Relaxed structures: Mg3ZnO4

Biaxial strain was applied to Mg3ZnO4 in the (11-20) plane. Positive strain is tensile. The atoms and the rest of the lattice relaxed, so that the only stress is the imposed one.

Mg3ZnO4 (P3m1), relaxed in PBEsol (GPAW):
{"group": "P3m1", "cell": {"a": 3.284, "c": 10.183}, "sites": [["Mg", "1a", 0, 0, 0.2523], ["Mg", "1c", "2/3", "1/3", 0.002], ["Mg", "1c", "2/3", "1/3", 0.5031], ["O", "1a", 0, 0, 0.4477], ["O", "1a", 0, 0, 0.951], ["O", "1c", "2/3", "1/3", 0.1975], ["O", "1c", "2/3", "1/3", 0.6993], ["Zn", "1a", 0, 0, 0.7562]]}

Mg3ZnO4 (P3m1), -3% biaxial strain in the (11-20) plane, relaxed in PBEsol (GPAW):
{"group": "Cm", "cell": {"a": 5.517, "b": 3.4, "c": 9.878, "beta": 90.0}, "sites": [["Mg", "2a", 0.0047, 0, 0.2494], ["Mg", "2a", 0.1621, 0.5, 0.9995], ["Mg", "2a", 0.163, 0.5, 0.5003], ["O", "2a", 0.0066, 0, 0.9542], ["O", "2a", 0.0071, 0, 0.45], ["O", "2a", 0.1588, 0.5, 0.7021], ["O", "2a", 0.1603, 0.5, 0.2002], ["Zn", "2a", 0.0041, 0, 0.7535]]}

Mg3ZnO4 (P3m1), -1.5% biaxial strain in the (11-20) plane, relaxed in PBEsol (GPAW):
{"group": "Cm", "cell": {"a": 5.602, "b": 3.339, "c": 10.031, "beta": 90.0}, "sites": [["Mg", "2a", 0.0021, 0, 0.251], ["Mg", "2a", 0.1646, 0.5, 0.0009], ["Mg", "2a", 0.165, 0.5, 0.5018], ["O", "2a", 0.0031, 0, 0.9524], ["O", "2a", 0.0033, 0, 0.4487], ["O", "2a", 0.163, 0.5, 0.7006], ["O", "2a", 0.1637, 0.5, 0.1988], ["Zn", "2a", 0.0019, 0, 0.7549]]}

Mg3ZnO4 (P3m1), +1.5% biaxial strain in the (11-20) plane, relaxed in PBEsol (GPAW):
{"group": "Cm", "cell": {"a": 5.773, "b": 3.236, "c": 10.336, "beta": 90.0}, "sites": [["Mg", "2a", 0.0017, 0, 0.7466], ["Mg", "2a", 0.3316, 0, 0.997], ["Mg", "2a", 0.3319, 0, 0.4958], ["O", "2a", 0.0026, 0, 0.0503], ["O", "2a", 0.0027, 0, 0.5532], ["O", "2a", 0.3302, 0, 0.3016], ["O", "2a", 0.3309, 0, 0.8035], ["Zn", "2a", 0.0016, 0, 0.2427]]}

Mg3ZnO4 (P3m1), +3% biaxial strain in the (11-20) plane, relaxed in PBEsol (GPAW):
{"group": "Cm", "cell": {"a": 5.858, "b": 3.194, "c": 10.489, "beta": 90.0}, "sites": [["Mg", "2a", 0.0031, 0, 0.7458], ["Mg", "2a", 0.3302, 0, 0.9963], ["Mg", "2a", 0.3308, 0, 0.495], ["O", "2a", 0.0048, 0, 0.0513], ["O", "2a", 0.0049, 0, 0.5539], ["O", "2a", 0.3277, 0, 0.3023], ["O", "2a", 0.3288, 0, 0.8043], ["Zn", "2a", 0.003, 0, 0.2419]]}

Mg3ZnO4 (P3m1), +3% biaxial strain in the (11-20) plane, other dimensions held, relaxed in PBEsol (GPAW):
{"group": "Cm", "cell": {"a": 5.858, "b": 3.284, "c": 10.489, "beta": 90.0}, "sites": [["Mg", "2a", 0.0016, 0, 0.7465], ["Mg", "2a", 0.3318, 0, 0.9973], ["Mg", "2a", 0.3321, 0, 0.4955], ["O", "2a", 0.0025, 0, 0.0508], ["O", "2a", 0.0025, 0, 0.5532], ["O", "2a", 0.3305, 0, 0.3013], ["O", "2a", 0.331, 0, 0.8038], ["Zn", "2a", 0.0014, 0, 0.2425]]}
